Crystal record: Nb3SnO8 (P2)

This crystal was built from V3SnO8 (P2) by replacing V by Nb.

r2SCAN: meta-GGA DFT (VASP), gave the structure
PBEsol: plane-wave DFT (VASP), relaxed for itself
PET-OMat-S: machine-learned potential, relaxed for itself

Computing times, on virtual CPUs of a shared Intel Xeon server
Method | k-points | One run
r2SCAN (VASP) | 8×6×7 | not given
PBEsol (VASP) | 8×6×7 | not given
PET-OMat-S | n/a | 1.1 s on 1 CPU
PBEsol+DMFT (w2dynamics) | 8×6×6 | 14 min on 16 CPUs
One run is the wall time to compute the 12-atom cell from scratch, at fixed geometry with those k-points, plus any analysis of its bands, orbitals and charges, which differs between methods. DMFT's k-points and times are for primitive cells, which can have fewer atoms, and one run covers its bands and all the iterations of its loop.

Optical values are for the mean permittivity over polarisations, from direct transitions, broadened by 0.1 eV or more, and lack excitons, local fields and phonons. They have a k-mesh of their own (12×8×10), which can leave them a few per cent off. In tests on known crystals, the index and extinction at 193 nm were typically 0.1 off, and at times 0.6. The density of states is a broadened average over interpolated bands, and can be 20% or more from the value at the Fermi level itself.

data_Nb3SnO8
_symmetry_space_group_name_H-M 'P2'
_symmetry_Int_Tables_number 3
_cell_length_a 4.939
_cell_length_b 5.882
_cell_length_c 5.286
_cell_angle_alpha 90
_cell_angle_beta 91.32
_cell_angle_gamma 90
loop_
_atom_site_label
_atom_site_fract_x
_atom_site_fract_y
_atom_site_fract_z
O1 0.7601 0.3073 0.1828
O2 0.2378 0.0585 0.3862
O3 0.2508 0.5346 0.3168
O4 0.6699 0.7596 0.1934
Nb1 0 0.341 0.5
Nb2 0.5 0.4884 0
Nb3 0.5 0.8476 0.5
Sn1 0 0.9676 0

At 0 K, PET-OMat-S finds no imaginary vibration in a supercell of 48 atoms.

Property | r2SCAN | PBEsol | PET-OMat-S
Formation energy (eV/atom) | −2.566 | −2.435 | n/a
Volume per atom (Å³) | 12.79 | 12.62 | 13.31
Reflectance at 589 nm (%) | 24.5 | 25.1 | n/a
Refractive index at 589 nm | 2.67 | 2.47 | n/a
Extinction coefficient at 193 nm | 1.63 | 1.36 | n/a
Bulk modulus (GPa) | n/a | n/a | 86
Density of states within 0.4 eV of E_F (states/eV per atom) | 0.39 | 0.39 | n/a

It has no band gap in r2SCAN, and the states at the Fermi level are mainly Nb d. Dynamical mean-field theory (PBEsol+DMFT in w2dynamics; U = 3.1 eV and J = 0.48 eV on Nb d; a static U of 8 eV on O p) describes the paramagnet at 600 K. Such results depend on U and J, and some true Mott insulators stay metals. The paramagnet is a metal whose quasiparticles are damped, so its mass enhancement is rough. It has a mass enhancement of 1.5 and no large unscreened d moment.